Relaxed structures: MgPtTe

In MgPtTe, every Pt atom was replaced by Ru, Pd or Sn. Each began in the structure of MgPtTe, and the atoms and the lattice relaxed within its symmetry.

MgPtTe (F-43m), relaxed in LDA (GPAW):
{"group": "F-43m", "cell": {"a": 6.269}, "sites": [["Mg", "4a", 0, 0, 0], ["Pt", "4c", 0.25, 0.25, 0.25], ["Te", "4b", 0, 0, 0.5]]}

MgRuTe (F-43m), relaxed in LDA (GPAW):
{"group": "F-43m", "cell": {"a": 6.119}, "sites": [["Mg", "4a", 0, 0, 0], ["Ru", "4c", 0.25, 0.25, 0.25], ["Te", "4b", 0, 0, 0.5]]}

MgRuTe (F-43m), relaxed in r2SCAN (our DFT code):
{"group": "F-43m", "cell": {"a": 6.202}, "sites": [["Mg", "4a", 0, 0, 0], ["Ru", "4c", 0.25, 0.25, 0.25], ["Te", "4b", 0, 0, 0.5]]}

MgPdTe (F-43m), relaxed in PBEsol (our DFT code):
{"group": "F-43m", "cell": {"a": 6.325}, "sites": [["Mg", "4a", 0, 0, 0], ["Pd", "4c", 0.25, 0.25, 0.25], ["Te", "4b", 0, 0, 0.5]]}

MgPdTe (F-43m), relaxed in LDA (GPAW):
{"group": "F-43m", "cell": {"a": 6.256}, "sites": [["Mg", "4a", 0, 0, 0], ["Pd", "4c", 0.25, 0.25, 0.25], ["Te", "4b", 0, 0, 0.5]]}

MgSnTe (F-43m), unstable to distortion according to a learned potential, relaxed in LDA (GPAW):
{"group": "F-43m", "cell": {"a": 7.14}, "sites": [["Mg", "4a", 0, 0, 0], ["Sn", "4c", 0.25, 0.25, 0.25], ["Te", "4b", 0, 0, 0.5]]}

MgSnTe (F-43m), unstable to distortion according to a learned potential, relaxed in r2SCAN (our DFT code):
{"group": "F-43m", "cell": {"a": 7.294}, "sites": [["Mg", "4a", 0, 0, 0], ["Sn", "4c", 0.25, 0.25, 0.25], ["Te", "4b", 0, 0, 0.5]]}

MgSnTe (F-43m), held on the lattice of MgPtTe, relaxed in PBEsol (our DFT code):
{"group": "F-43m", "cell": {"a": 6.33}, "sites": [["Mg", "4a", 0, 0, 0], ["Sn", "4c", 0.25, 0.25, 0.25], ["Te", "4b", 0, 0, 0.5]]}

MgSnTe (F-43m), held on the lattice of MgPtTe, relaxed in LDA (GPAW):
{"group": "F-43m", "cell": {"a": 6.269}, "sites": [["Mg", "4a", 0, 0, 0], ["Sn", "4c", 0.25, 0.25, 0.25], ["Te", "4b", 0, 0, 0.5]]}

MgSnTe (F-43m), held on the lattice of MgPtTe, relaxed in r2SCAN (our DFT code):
{"group": "F-43m", "cell": {"a": 6.355}, "sites": [["Mg", "4a", 0, 0, 0], ["Sn", "4c", 0.25, 0.25, 0.25], ["Te", "4b", 0, 0, 0.5]]}
